Computed properties of In3AlSbAs3 (Pmm2)

This crystal was modelled from In3AlP4 (Pmm2; itself made from InP by substitution) by replacing 25% of the P by Sb in an ordered pattern, then replacing P by As.

Structure relaxed by PBE in the program VASP. Also run on that structure: MS2 (GPAW). Relaxed separately: the machine-learned potential PET-MAD-S 1.6.

Computing times, on virtual CPUs of a shared server
Method | k-points | One run
PBE (VASP) | 6×3×4 | not given
MS2 (GPAW) | 6×3×4 | 3.2 min on 4 CPUs
PET-MAD-S 1.6 | n/a | under 1 s on 1 CPU
One run is the wall time to compute the 8-atom cell from scratch, at fixed geometry with those k-points, plus any analysis of its bands, orbitals and charges, which differs between methods.

{"space_group": "Pmm2 (No. 25)", "abc_angstrom": [4.39, 8.728, 6.194], "angles": [90, 90, 90], "sites": [["Al", "1a", 0, 0, 0.972], ["Sb", "1c", 0.5, 0, 0.2211], ["As", "2g", 0, 0.2446, 0.7595], ["As", "1d", 0.5, 0.5, 0.2591], ["In", "2h", 0.5, 0.2524, 0.5091], ["In", "1b", 0, 0.5, 0.0106]]}

Al has 2 As at 2.51 and 2 Sb at 2.68 Å.

Method | Band gap (eV) | Formation energy (eV/atom) | Volume per atom (Å³) | Bulk modulus (GPa)
PBE | 0.00 | −0.235 | 29.67 | n/a
PET-MAD-S 1.6 | n/a | −0.364 | 28.56 | 54
MS2 | 0.20 | n/a | n/a | n/a

It has no band gap in PBE. The tight-binding model GFN1-xTB has no result, as it failed a test of convergence.

At 0 K, PET-MAD-S 1.6 finds no imaginary vibration in a supercell of 32 atoms.